Relaxed structures: Ga3AlP2Sb2

Superlattices of Ga3AlP2Sb2 and Ga3AlP2As2 were built with (100) interfaces. Each has n planes of Sb and then n of As, and n was varied. Indices refer to the conventional cell of the ordered crystal (Cm). Each stands free: its atoms and lattice relaxed, so the two kinds of layer share one in-plane lattice. The two pure crystals are given unstrained, in the same structure.

Ga3AlP2SbAs (Cm), 1 + 1 superlattice, relaxed in r2SCAN:
{"group": "Cm", "cell": {"a": 14.91, "b": 4.005, "c": 6.934, "beta": 117.69}, "sites": [["Al", "2a", 0.0035, 0, 0.346], ["As", "2a", 0.4424, 0, 0.1108], ["Ga", "2a", 0.2506, 0.5, 0.4335], ["Ga", "2a", 0.2574, 0, 0.9062], ["Ga", "2a", 0.4887, 0, 0.8133], ["P", "2a", 0.1886, 0, 0.5246], ["P", "2a", 0.4319, 0.5, 0.598], ["Sb", "2a", 0.1849, 0.5, 0.0156]]}

Ga3AlP2SbAs (Cm), 1 + 1 superlattice, relaxed in PBE:
{"group": "Cm", "cell": {"a": 15.049, "b": 4.048, "c": 7.006, "beta": 117.69}, "sites": [["Al", "2a", 0.0036, 0, 0.347], ["As", "2a", 0.4431, 0, 0.1122], ["Ga", "2a", 0.2502, 0.5, 0.4332], ["Ga", "2a", 0.2575, 0, 0.9061], ["Ga", "2a", 0.4886, 0, 0.8124], ["P", "2a", 0.1882, 0, 0.5245], ["P", "2a", 0.4317, 0.5, 0.5972], ["Sb", "2a", 0.185, 0.5, 0.0154]]}

Ga3AlP2SbAs (Pm), 2 + 2 superlattice, relaxed in PBE:
{"group": "Pm", "cell": {"a": 7.004, "b": 4.051, "c": 13.33, "beta": 90.2}, "sites": [["Al", "1a", 0.6428, 0, 0.0127], ["Al", "1b", 0.1588, 0.5, 0.5037], ["As", "1a", 0.3309, 0, 0.4446], ["As", "1a", 0.669, 0, 0.6805], ["Ga", "1a", 0.3324, 0, 0.7466], ["Ga", "1a", 0.3486, 0, 0.2602], ["Ga", "1a", 0.6732, 0, 0.4956], ["Ga", "1b", 0.1877, 0.5, 0.9875], ["Ga", "1b", 0.817, 0.5, 0.2549], ["Ga", "1b", 0.8397, 0.5, 0.7395], ["P", "1a", 0.3392, 0, 0.9299], ["P", "1a", 0.6617, 0, 0.1948], ["P", "1b", 0.1687, 0.5, 0.686], ["P", "1b", 0.8333, 0.5, 0.4373], ["Sb", "1b", 0.169, 0.5, 0.1852], ["Sb", "1b", 0.8278, 0.5, 0.937]]}

Ga3AlP2SbAs (Cm), 3 + 3 superlattice, relaxed in r2SCAN:
{"group": "Cm", "cell": {"a": 40.191, "b": 4.01, "c": 6.931, "beta": 99.77}, "sites": [["Al", "2a", 0.0047, 0, 0.3639], ["Al", "2a", 0.1687, 0.5, 0.0115], ["Al", "2a", 0.3329, 0, 0.671], ["As", "2a", 0.1494, 0, 0.8175], ["As", "2a", 0.2285, 0, 0.5593], ["As", "2a", 0.3112, 0.5, 0.4817], ["Ga", "2a", 0.086, 0.5, 0.2709], ["Ga", "2a", 0.0881, 0, 0.7391], ["Ga", "2a", 0.1668, 0, 0.4933], ["Ga", "2a", 0.2487, 0, 0.9185], ["Ga", "2a", 0.2492, 0.5, 0.4119], ["Ga", "2a", 0.3265, 0.5, 0.1525], ["Ga", "2a", 0.4146, 0, 0.0592], ["Ga", "2a", 0.4166, 0.5, 0.5946], ["Ga", "2a", 0.4977, 0, 0.8119], ["P", "2a", 0.0657, 0, 0.4048], ["P", "2a", 0.1467, 0.5, 0.316], ["P", "2a", 0.2294, 0.5, 0.065], ["P", "2a", 0.309, 0, 0.9706], ["P", "2a", 0.3947, 0, 0.7222], ["P", "2a", 0.4777, 0.5, 0.6441], ["Sb", "2a", 0.0634, 0.5, 0.8949], ["Sb", "2a", 0.3919, 0.5, 0.2228], ["Sb", "2a", 0.48, 0, 0.1511]]}

Ga3AlP2SbAs (Cm), 3 + 3 superlattice, relaxed in PBE:
{"group": "Cm", "cell": {"a": 40.553, "b": 4.055, "c": 7.002, "beta": 99.75}, "sites": [["Al", "2a", 0.0047, 0, 0.3646], ["Al", "2a", 0.1687, 0.5, 0.0125], ["Al", "2a", 0.333, 0, 0.6719], ["As", "2a", 0.1497, 0, 0.8186], ["As", "2a", 0.2285, 0, 0.559], ["As", "2a", 0.3114, 0.5, 0.4826], ["Ga", "2a", 0.0858, 0.5, 0.2708], ["Ga", "2a", 0.0882, 0, 0.7391], ["Ga", "2a", 0.1667, 0, 0.4925], ["Ga", "2a", 0.2485, 0, 0.9186], ["Ga", "2a", 0.2492, 0.5, 0.4116], ["Ga", "2a", 0.3265, 0.5, 0.1517], ["Ga", "2a", 0.4147, 0, 0.0588], ["Ga", "2a", 0.4165, 0.5, 0.5943], ["Ga", "2a", 0.4976, 0, 0.8114], ["P", "2a", 0.0655, 0, 0.405], ["P", "2a", 0.1466, 0.5, 0.3153], ["P", "2a", 0.2293, 0.5, 0.0651], ["P", "2a", 0.309, 0, 0.9699], ["P", "2a", 0.3946, 0, 0.7221], ["P", "2a", 0.4777, 0.5, 0.6437], ["Sb", "2a", 0.0634, 0.5, 0.8945], ["Sb", "2a", 0.392, 0.5, 0.2222], ["Sb", "2a", 0.4802, 0, 0.1523]]}

Ga3AlP2As2 (Cm), relaxed in r2SCAN:
{"group": "Cm", "cell": {"a": 14.602, "b": 3.924, "c": 6.789, "beta": 117.69}, "sites": [["Al", "2a", 0.0032, 0, 0.3431], ["As", "2a", 0.1854, 0.5, 0.0182], ["As", "2a", 0.4382, 0, 0.1064], ["Ga", "2a", 0.2495, 0, 0.9105], ["Ga", "2a", 0.2511, 0.5, 0.4227], ["Ga", "2a", 0.4963, 0, 0.8236], ["P", "2a", 0.1885, 0, 0.5217], ["P", "2a", 0.4358, 0.5, 0.6017]]}

Ga3AlP2As2 (Cm), relaxed in PBE:
{"group": "Cm", "cell": {"a": 14.744, "b": 3.967, "c": 6.862, "beta": 117.7}, "sites": [["Al", "2a", 0.0034, 0, 0.344], ["As", "2a", 0.1854, 0.5, 0.0179], ["As", "2a", 0.4389, 0, 0.1078], ["Ga", "2a", 0.2496, 0, 0.9104], ["Ga", "2a", 0.2507, 0.5, 0.4227], ["Ga", "2a", 0.496, 0, 0.8226], ["P", "2a", 0.1883, 0, 0.5217], ["P", "2a", 0.4356, 0.5, 0.6008]]}
